Computed properties of Ni6BC2 (P-62m)

This crystal was built from Ni6BSi2 (P-62m) by replacing Si by C.

How was it computed?
We optimised the atoms and lattice with plane-wave PBEsol in GPAW, keeping the symmetry. For comparison we relaxed it with the machine-learned potential MACE-MPA-0.

Computing times, on virtual CPUs of a shared server
Method | k-points | One run
PBEsol (GPAW) | 7×7×12 | 3.7 min on 6 CPUs
r2SCAN (Quantum ESPRESSO) | 7×7×12 | not given
MACE-MPA-0 | n/a | under 1 s on 1 CPU
One run is the wall time to compute the 9-atom cell from scratch, at fixed geometry with those k-points, plus any analysis of its bands, orbitals and charges, which differs between methods.

The cell's proportions changed by 34% as it relaxed. A machine-learned potential finds that this structure, once disturbed, distorts and gains at least 46 meV per atom. The density of states is a broadened average over interpolated bands, and can be 20% or more from the value at the Fermi level itself. The properties listed below are for a state with no moment on Ni. The formation energy's elemental references include diamond-cubic C.

Where are the atoms?
The crystal is hexagonal, P-62m (No. 189), with a = 5.233 Å, c = 3.230 Å. Its sites are B 1b (0, 0, 1/2); C 2c (1/3, 2/3, 0); Ni 3f (0, 0.2722, 0), 3g (0, 0.6048, 1/2).

What does the calculation predict?
Property | Method and value
Formation energy (eV/atom) | PBEsol gives 0.100, MACE-MPA-0 gives 0.170
Volume per atom (Å³) | PBEsol gives 8.51, MACE-MPA-0 gives 8.56
Density of states at E_F (states/eV per atom) | PBEsol gives 0.47

It has no band gap in PBEsol, and the states at the Fermi level are mainly Ni d.

What is known of its stability?
At 0 K, MACE-MPA-0 finds it unstable against strain. In PBEsol it is unstable against its elements.